Computed properties of Ca4Mg2As2BiSb (Cm)

Ca4Mg2As2BiSb was modelled from Ca2MgAsSb (Cmc21) by replacing 50% of the Sb by Bi in an ordered pattern.

How was it computed?
VASP relaxed the cell in HSE06, with PBE PAW potentials (Mg, Ca_sv, As, Sb_GW, Bi_d), a 450 eV cutoff, Gaussian smearing of 0.02 eV, 25% exact exchange screened at 0.2 1/Å, and energies, forces and stresses corrected to twice the k-points along each axis by r2SCAN's change. That geometry also served for G0W0@HSE06 (VASP).

Computing times, on virtual CPUs of a shared Intel Xeon server
Method | k-points | One run
HSE06 (VASP) | 4×2×4 | 19 min on 16 CPUs
r2SCAN (VASP) | 6×4×6 | 4.6 min on 2 CPUs
r2SCAN0 (VASP) | 3×2×3 | 2.5 min on 8 CPUs
G0W0@HSE06 (VASP) | 2×1×2 | 7.1 min on 16 CPUs
evGW@r2SCAN (VASP) | 3×2×3 | 18 min on 16 CPUs
One run is the wall time to compute the 10-atom cell from scratch, at fixed geometry with those k-points, plus any analysis of its bands, orbitals and charges, which differs between methods. Semilocal runs correct the energies, forces and stresses of HSE06 (VASP) for a coarse k-mesh, and a single run's time leaves them out.

The G0W0@HSE06 gap is rough, as its basis and k-mesh aren't fully converged. Spin-orbit coupling is left out of the properties listed below, though the crystal holds Bi and Sb. The HSE06 k-mesh is coarse, which can put its gap about 0.05 eV off.

Where are the atoms?
The crystal is monoclinic (Cm). Its primitive cell in fractional coordinates:
a, b, c = 4.432, 7.734, 8.595 Å; α, β, γ = 89.74°, 75.06°, 90°
Mg 0.4006 0.6687 0.1987
Mg 0.5999 0.165 0.8002
Ca 0.0407 0.5014 0.9185
Ca 0.9617 0.9974 0.0766
Ca 0.212 0.8738 0.576
Ca 0.7869 0.375 0.4262
As 0.1753 0.254 0.6495
As 0.8245 0.7553 0.3511
Bi 0.4298 0.2925 0.1404
Sb 0.5686 0.7953 0.8628

What is known of its stability?
At 0 K, the machine-learned potential PET-OMAD-S+D3(BJ) finds no imaginary vibration in a supercell of 20 atoms.

What does the calculation predict?
Property | HSE06 | G0W0@HSE06
Band gap (eV) | 1.52 | 1.84
Formation energy (eV/atom) | −1.062 | n/a
Volume per atom (Å³) | 28.47 | n/a

In HSE06 the gap is indirect; the conduction edge is mainly Ca d. evGW@r2SCAN tends to overestimate gaps. The self-consistent evGW@r2SCAN in the program VASP gives a band gap of 2.05 eV. PBEsol in the program VASP disagrees on the band gap, giving 0.85 eV. r2SCAN0 typically makes a semiconductor's gap 0.7 eV too wide. The hybrid r2SCAN0 in the program VASP disagrees on the band gap, giving 2.51 eV.